Orthorhombic Hf4Sc2FeSb2 from first principles

Hf4Sc2FeSb2 was modelled from Sc6FeSb2 (P-62m) by replacing 66.7% of the Sc by Hf in an ordered pattern.

We optimised the atoms and lattice with plane-wave PBEsol in Quantum ESPRESSO, keeping the symmetry. For comparison we relaxed it with the machine-learned potential MACE-MPA-0 and SCAN (VASP).

Computing times, on virtual CPUs of a shared server
Method | k-points | One run
PBEsol (Quantum ESPRESSO) | 5×5×8 | 2.8 min on 8 CPUs
SCAN (VASP) | 5×5×8 | not given
MACE-MPA-0 | n/a | under 1 s on 1 CPU
One run is the wall time to compute the 9-atom cell from scratch, at fixed geometry with those k-points, plus any analysis of its bands, orbitals and charges, which differs between methods.

The density of states is a broadened average over interpolated bands, and can be 20% or more from the value at the Fermi level itself. The properties listed below are for a state with no moment on Fe.

The crystal is orthorhombic (Amm2). Its primitive cell in fractional coordinates:
a, b, c = 7.58, 7.58, 3.624 Å; α, β, γ = 90°, 90°, 119.32°
Hf 0.6171 0.9966 0.5
Hf 0.405 0.405 0.5
Hf 0.9966 0.6171 0.5
Hf 0.7566 0.7566 0
Sc 0.2412 0.0086 0
Sc 0.0086 0.2412 0
Fe 0.9766 0.9766 0.5
Sb 0.3292 0.6692 0
Sb 0.6692 0.3292 0

At 0 K, MACE-MPA-0 finds it unstable against strain. Its PBEsol energy of mixing from Sc6FeSb2 and Hf6FeSb2 in the P-62m structure is +63 meV/atom.

Property | PBEsol | MACE-MPA-0 | SCAN
Formation energy (eV/atom) | −0.472 | −0.411 | −0.430
Volume per atom (Å³) | 20.17 | 20.88 | 20.38
Density of states within 0.4 eV of E_F (states/eV per atom) | 0.86 | n/a | 0.76

It has no band gap in PBEsol. PBE in the program GPAW has no result, as it didn't converge within the allowed steps.